Relaxed structures: BaSi6N8O

One point defect at a time was put into BaSi6N8O: Si vacancy (next to 4 N); Si vacancy (next to 3 N and 1 O); Si interstitial. The perfect cell has 32 atoms. Its lattice was held, and the atoms relaxed.

BaSi6N8O (Imm2), relaxed in r2SCAN (VASP):
{"group": "Imm2", "cell": {"a": 8.118, "b": 9.717, "c": 4.839}, "sites": [["Ba", "2a", 0, 0, 0.0123], ["N", "4c", 0.228, 0, 0.4486], ["N", "4d", 0, 0.3122, 0.824], ["N", "8e", 0.1747, 0.2775, 0.3165], ["O", "2b", 0, 0.5, 0.3917], ["Si", "4d", 0, 0.3388, 0.4743], ["Si", "8e", 0.196, 0.3407, 0.9781]]}

BaSi6N8O (Imm2), relaxed in PBEsol (VASP):
{"group": "Imm2", "cell": {"a": 8.138, "b": 9.735, "c": 4.841}, "sites": [["Ba", "2b", 0, 0.5, 0.9799], ["N", "4c", 0.2257, 0.5, 0.5542], ["N", "4d", 0, 0.1876, 0.1749], ["N", "8e", 0.175, 0.2224, 0.6831], ["O", "2a", 0, 0, 0.6149], ["Si", "4d", 0, 0.1611, 0.5257], ["Si", "8e", 0.1961, 0.159, 0.0216]]}

A neutral Si vacancy (next to 4 N) in BaSi6N8O (Imm2), 32-atom cell, spin-polarized, relaxed in r2SCAN (VASP):
31
Lattice="-4.0589 4.8583 2.4195 4.0589 4.8583 2.4195 4.0589 4.8583 -7.2585" pbc="T T T"
N 5.486 6.992 -5.732
N 2.534 6.911 -5.568
Si 4.042 6.381 -5.01
Si 6.567 8.047 -4.942
Si 1.585 8.176 -4.908
N 4.044 6.644 -3.292
N 1.383 7.484 -3.303
N 4.058 12.778 -3.257
O 0.041 9.678 -2.982
N 1.86 4.817 -2.62
Si 2.491 3.264 -2.507
Si 2.473 6.376 -2.504
Si -0.003 8.134 -2.541
Ba 4.144 9.713 -2.367
N 0.151 2.007 -0.857
N 5.482 6.995 -0.898
N 2.659 7.076 -0.904
N 0.01 7.887 -0.865
N 2.602 12.453 -0.872
O 3.907 4.917 -0.411
N 2.222 9.763 -0.324
Si 1.602 8.207 -0.156
Ba -0.218 4.684 -0.135
Si 1.551 11.282 -0.111
Si 4.038 6.49 -0.042
N -1.271 7.467 1.515
N 1.556 7.968 1.554
N 1.699 4.752 2.126
N -1.824 4.839 2.21
Si -2.436 6.408 2.272
Si 0.042 8.203 2.305

A neutral Si vacancy (next to 4 N) in BaSi6N8O (Imm2), 32-atom cell, spin-polarized, relaxed in PBEsol (VASP):
31
Lattice="-4.069 4.8674 2.4206 4.069 4.8674 2.4206 4.069 4.8674 -7.2618" pbc="T T T"
N 5.516 6.979 -5.726
N 2.575 6.965 -5.65
Si 4.025 6.398 -5.031
Si 6.572 8.082 -4.943
Si 1.6 8.15 -4.925
N 4.056 6.639 -3.297
N 1.382 7.485 -3.308
N 4.065 12.771 -3.251
O 0.032 9.695 -3.017
N 1.855 4.817 -2.63
Si 2.505 3.265 -2.512
Si 2.481 6.381 -2.515
Si 0.003 8.151 -2.546
Ba 4.198 9.775 -2.385
N 0.21 2.124 -0.881
N 5.509 6.985 -0.897
N 2.675 7.107 -0.921
N 0.014 7.908 -0.863
N 2.613 12.465 -0.869
O 3.84 4.935 -0.336
N 2.252 9.778 -0.325
Ba -0.266 4.676 -0.061
Si 4.047 6.52 -0.06
Si 1.607 8.22 -0.147
Si 1.556 11.297 -0.123
N -1.247 7.458 1.507
N 1.571 8 1.554
N 1.6 4.717 2.215
N -1.864 4.839 2.195
Si -2.417 6.422 2.289
Si 0.068 8.22 2.314

A neutral Si vacancy (next to 3 N and 1 O) in BaSi6N8O (Imm2), 32-atom cell, spin-polarized, relaxed in r2SCAN (VASP):
31
Lattice="-4.0589 4.8583 2.4195 4.0589 4.8583 2.4195 4.0589 4.8583 -7.2585" pbc="T T T"
N 2.596 7.148 -5.828
N 5.522 7.148 -5.828
O 4.059 4.974 -5.51
Si 1.579 8.176 -4.879
Si 6.539 8.176 -4.879
N 1.41 7.56 -3.279
N 4.059 12.786 -3.248
N 4.059 6.672 -3.079
N 1.796 4.83 -2.653
Si 0 8.324 -2.559
Si 2.471 3.302 -2.527
Si 2.438 6.372 -2.533
Ba 4.059 9.666 -2.425
N 2.612 6.978 -0.88
N 5.505 6.978 -0.88
N 0 7.965 -0.856
N 2.648 12.418 -0.859
Si 4.059 6.386 -0.167
N 2.263 9.688 -0.234
Si 1.588 8.16 -0.108
Si 1.621 11.23 -0.114
Ba 0 4.825 0.018
N 4.059 6.632 1.526
N -1.42 7.509 1.529
N 1.42 7.509 1.529
O 0 9.671 1.886
N -1.817 4.85 2.232
N 1.817 4.85 2.232
Si -2.518 6.371 2.32
Si 2.518 6.371 2.32
Si 0 8.11 2.305

A neutral Si vacancy (next to 3 N and 1 O) in BaSi6N8O (Imm2), 32-atom cell, spin-polarized, relaxed in PBEsol (VASP):
31
Lattice="-4.069 4.8674 2.4206 4.069 4.8674 2.4206 4.069 4.8674 -7.2618" pbc="T T T"
N 2.63 7.19 -5.814
N 5.508 7.19 -5.814
O 4.069 4.966 -5.62
Si 1.59 8.199 -4.885
Si 6.548 8.199 -4.885
N 1.419 7.578 -3.275
N 4.069 12.808 -3.246
N 4.069 6.688 -3.088
N 1.804 4.838 -2.692
Si 0 8.34 -2.577
Si 2.48 3.301 -2.533
Si 2.453 6.386 -2.545
Ba 4.069 9.671 -2.438
N 2.612 6.98 -0.88
N 5.526 6.98 -0.88
N 0 7.997 -0.865
N 2.65 12.446 -0.855
N 2.265 9.705 -0.272
Si 4.069 6.392 -0.164
Si 1.589 8.169 -0.113
Si 1.616 11.253 -0.124
Ba 0 4.793 0.132
N 4.069 6.648 1.533
N -1.421 7.51 1.519
N 1.421 7.51 1.519
O 0 9.681 1.867
N -1.796 4.875 2.268
N 1.796 4.875 2.268
Si 0 8.113 2.304
Si -2.533 6.396 2.355
Si 2.533 6.396 2.355

A neutral Si interstitial in BaSi6N8O (Imm2), 32-atom cell, relaxed in r2SCAN (VASP):
33
Lattice="-4.0589 4.8583 2.4195 4.0589 4.8583 2.4195 4.0589 4.8583 -7.2585" pbc="T T T"
N 2.662 7.056 -5.703
N 5.456 7.056 -5.703
Si 4.059 6.306 -4.964
Si 1.563 8.196 -4.924
Si 6.555 8.196 -4.924
N 4.059 6.594 -3.265
N 1.518 7.666 -3.302
N 4.059 12.746 -3.287
O 0 9.625 -2.95
N 1.719 4.906 -2.83
Ba 4.059 9.647 -2.779
Si 2.461 6.451 -2.555
Si 2.453 3.348 -2.53
Si 0 7.944 -2.489
Si 0 5.293 -2.06
N 0 1.858 -0.859
N 2.624 7.032 -0.905
N 5.494 7.032 -0.905
N 2.541 12.524 -0.883
N 0 8.195 -0.755
O 4.059 4.908 -0.546
N 2.34 9.764 -0.41
Si 4.059 6.479 -0.134
Si 1.606 8.206 -0.111
Si 1.598 11.309 -0.136
Ba 0 4.557 0.661
N -1.447 7.63 1.545
N 1.447 7.63 1.545
N -1.948 4.913 2.237
N 1.948 4.913 2.237
Si -2.503 6.478 2.321
Si 2.503 6.478 2.321
Si 0 8.202 2.277
